Crystal record: Cr2MoSe4Te2 (P3m1)

This crystal was derived from V2MoSe4Te2 (P3m1) by replacing V by Cr.

The geometry is from r2SCAN+rVV10 (our DFT code, 500 eV cutoff) under symmetry constraints. Values from rVV10 (our DFT code) follow a separate relaxation.

Computing times, on virtual CPUs of a shared AMD EPYC server
Method | k-points | One run
r2SCAN+rVV10 (our DFT code) | 11×11×2 | 1.8 min on 1 CPU
r2SCAN+rVV10 (VASP) | 11×11×2 | not given
rVV10 (our DFT code) | 11×11×2 | 80 s on 1 CPU
r2SCAN (our DFT code) | 11×11×2 | 64 s on 1 CPU
MS-B86bl (VASP) | 11×11×2 | not given
HSE06 (our DFT code) | 10×10×2 | 95 s on 8 CPUs
PBEsol+DMFT (w2dynamics) | 12×12×2 | not given
One run is the wall time to compute the 9-atom cell from scratch, at fixed geometry with those k-points, plus any analysis of its bands, orbitals and charges, which differs between methods. DMFT's k-points and times are for primitive cells, which can have fewer atoms, and one run covers its bands and all the iterations of its loop.

The properties listed below are for a state without spin. A further run found that under rVV10 a magnetic state lies lower, so the missing moment comes from the set-up and isn't that functional's prediction. Bulk Cr2MoSe4Te2 was computed without spin, since parallel spins gain little or nothing in it. At its relaxed geometry under rVV10, an antiparallel start keeps its moments and ends about 60 meV per magnetic atom lower, so the moment, gap and stability given are not the ground state's. Spin-orbit coupling is left out of the properties listed below, though the crystal holds Te.

The crystal is trigonal (P3m1). Its primitive cell in JSON:
{"lattice_angstrom": [[3.3161, 0.0, 0.0], [-1.658, 2.8718, 0.0], [0.0, 0.0, 20.5064]], "species": ["Cr", "Cr", "Se", "Se", "Se", "Se", "Mo", "Te", "Te"], "fractional": [[0.0, 0.0, 0.0019], [0.3333, 0.6667, 0.3087], [0.0, 0.0, 0.2345], [0.0, 0.0, 0.3828], [0.3333, 0.6667, 0.0762], [0.3333, 0.6667, 0.9278], [0.0, 0.0, 0.6401], [0.3333, 0.6667, 0.548], [0.3333, 0.6667, 0.7322]]}

Cr has 6 Se at 2.44 to 2.45 Å.

Property | Method and value
Band gap (eV) | r2SCAN+rVV10 gives 0.02, rVV10 gives 0.02
Formation energy (eV/atom) | r2SCAN+rVV10 gives −0.328, rVV10 gives −0.262
Volume per atom (Å³) | r2SCAN+rVV10 gives 21.70, rVV10 gives 22.42

Dynamical mean-field theory (PBEsol+DMFT in w2dynamics; U = 4.5 eV and J = 0.7 eV on Cr d; U = 3.2 eV and J = 0.53 eV on Mo d; a static U of 3 eV on Se p and 2 eV on Te p) describes the paramagnet at 600 K. Such results depend on U and J, and some true Mott insulators stay metals. The paramagnet is a Fermi liquid. It has a mass enhancement of 1.6 and no large unscreened d moment.